Relaxed structures: VNbSe4

Sheets with different numbers of (001) layers were taken from layered VNbSe4, stacked as in the bulk. Indices refer to the conventional cell of the ordered crystal (P2/m). On the hexagonal axes of the simpler crystal in which V and Nb aren't told apart, (001) is of the type {0001}. Each sheet stands free in vacuum, and its atoms and in-plane lattice relaxed.

A sheet of VNbSe4 (P2/m), 1 layer, spin-polarized, relaxed in PBE+D3(BJ) (GPAW):
6
Lattice="3.3803 0 0 0 5.8588 0 0 0 16.311" pbc="T T F"
Se 1.69 1.029 6.494
Se 0 3.848 6.55
Nb 0 0 8.155
V 1.69 2.929 8.155
Se 0 2.011 9.761
Se 1.69 4.83 9.817

A sheet of VNbSe4 (P2/m), 2 layers, spin-polarized, relaxed in PBE+D3(BJ) (GPAW):
12
Lattice="3.3824 0 0 0 5.8577 0 0 0 22.3397" pbc="T T F"
Se 1.691 1.031 6.488
Se 0 3.846 6.546
V 1.691 2.93 8.16
Nb 0 5.857 8.15
Se 0 2.007 9.742
Se 1.691 4.833 9.804
Se 1.691 1.026 12.536
Se 0 3.853 12.597
Nb 0 0.002 14.19
V 1.691 2.929 14.179
Se 0 2.014 15.793
Se 1.691 4.828 15.852
